Relaxed structures: SnGe6Si

In SnGe6Si, every Ge atom was replaced by C or Pb. Each began in the structure of SnGe6Si, and the atoms and the lattice relaxed within its symmetry.

SnGe6Si (Amm2), relaxed in PBEsol (VASP):
{"group": "Amm2", "cell": {"a": 4.074, "b": 8.131, "c": 11.525}, "sites": [["Ge", "2a", 0, 0, 0.3741], ["Ge", "2b", 0.5, 0, 0.499], ["Ge", "4d", 0, 0.2415, 0.2455], ["Ge", "4e", 0.5, 0.2471, 0.1239], ["Si", "2b", 0.5, 0, 0.0099], ["Sn", "2a", 0, 0, 0.878]]}

SnC6Si (Amm2), relaxed in r2SCAN (VASP):
{"group": "Amm2", "cell": {"a": 2.525, "b": 7.608, "c": 14.159}, "sites": [["C", "2a", 0, 0, 0.4376], ["C", "2b", 0.5, 0, 0.4376], ["C", "4d", 0, 0.2289, 0.6984], ["C", "4e", 0.5, 0.2025, 0.1705], ["Si", "2b", 0.5, 0, 0.0914], ["Sn", "2a", 0, 0, 0.7956]]}

SnPb6Si (Amm2), relaxed in r2SCAN (VASP):
{"group": "Amm2", "cell": {"a": 3.556, "b": 11.346, "c": 11.837}, "sites": [["Pb", "2a", 0, 0, 0.3932], ["Pb", "2b", 0.5, 0, 0.6397], ["Pb", "4d", 0, 0.2331, 0.1957], ["Pb", "4e", 0.5, 0.2453, 0.9513], ["Si", "2b", 0.5, 0, 0.1784], ["Sn", "2a", 0, 0, 0.9949]]}
